Relaxed structures: CdAs

Films of CdAs with (001) faces were cut to different thicknesses. Each has the bulk's composition, and bare surfaces. The in-plane lattice was held at the bulk's, and all atoms relaxed.

CdAs (Pbca), relaxed in PBE (GPAW):
{"group": "Pbca", "cell": {"a": 6.098, "b": 7.919, "c": 8.16}, "sites": [["As", "8c", 0.1328, 0.0656, 0.0958], ["Cd", "8c", 0.0476, 0.6301, 0.8615]]}

The (001) surface of CdAs (Pbca), 4.1 Å film, relaxed in PBE (GPAW):
8
Lattice="6.0982 0 0 0 7.9189 0 0 0 15.2609" pbc="T T F"
As 0.72 3.642 6.63
As 2.329 7.601 6.63
Cd 5.78 1.347 7.194
Cd 3.367 5.307 7.194
Cd 2.731 2.612 8.067
Cd 0.318 6.572 8.067
As 3.769 0.318 8.631
As 5.378 4.277 8.631

The (001) surface of CdAs (Pbca), 8.2 Å film, relaxed in PBE (GPAW):
16
Lattice="6.0982 0 0 0 7.9189 0 0 0 19.3408" pbc="T T F"
As 0.769 3.566 6.693
As 2.28 7.526 6.693
Cd 0.003 1.112 7.166
Cd 3.046 5.071 7.166
As 3.817 0.517 8.433
As 5.33 4.476 8.433
Cd 2.362 2.724 8.83
Cd 0.687 6.683 8.83
Cd 5.411 2.724 10.51
Cd 3.736 6.683 10.51
As 0.768 0.517 10.908
As 2.281 4.476 10.908
Cd 3.052 1.112 12.175
Cd 6.096 5.071 12.175
As 3.818 3.566 12.648
As 5.329 7.526 12.648

The (001) surface of CdAs (Pbca), 12.2 Å film, relaxed in PBE (GPAW):
24
Lattice="6.0982 0 0 0 7.9189 0 0 0 23.4207" pbc="T T F"
As 0.779 3.569 6.679
As 2.27 7.529 6.679
Cd 0.002 1.137 7.173
Cd 3.047 5.097 7.173
As 3.806 0.505 8.421
As 5.341 4.464 8.421
Cd 2.459 2.74 8.79
Cd 0.59 6.699 8.79
Cd 5.696 2.895 10.585
Cd 3.451 6.854 10.585
As 0.812 0.51 10.912
As 2.237 4.47 10.912
As 3.861 3.449 12.508
As 5.286 7.409 12.508
Cd 2.647 1.065 12.835
Cd 0.402 5.024 12.835
Cd 5.508 1.22 14.631
Cd 3.64 5.179 14.631
As 0.757 3.455 15
As 2.292 7.414 15
Cd 3.051 2.822 16.248
Cd 6.096 6.782 16.248
As 3.829 0.39 16.741
As 5.319 4.35 16.741
